Relaxed structures: AgSbO3

In AgSbO3, every Ag atom was replaced by Na or K. Each began in the structure of AgSbO3, and the atoms and the lattice relaxed within its symmetry.

AgSbO3 (R-3), unstable to distortion according to a learned potential, relaxed in PBE (Quantum ESPRESSO):
{"group": "R-3", "cell": {"a": 5.434, "c": 16.978}, "sites": [["Ag", "6c", 0, 0, 0.3631], ["O", "18f", 0.0069, 0.3883, 0.4328], ["Sb", "6c", 0, 0, 0.1629]]}

NaSbO3 (R-3), relaxed in PBE (Quantum ESPRESSO):
{"group": "R-3", "cell": {"a": 5.399, "c": 16.283}, "sites": [["Na", "6c", 0, 0, 0.362], ["O", "18f", 0.01, 0.3893, 0.4297], ["Sb", "6c", 0, 0, 0.161]]}

KSbO3 (R-3), held on the lattice of AgSbO3, relaxed in PBE (Quantum ESPRESSO):
{"group": "R-3", "cell": {"a": 5.434, "c": 16.978}, "sites": [["K", "6c", 0, 0, 0.3602], ["O", "18f", 0.0058, 0.6019, 0.4322], ["Sb", "6c", 0, 0, 0.1626]]}
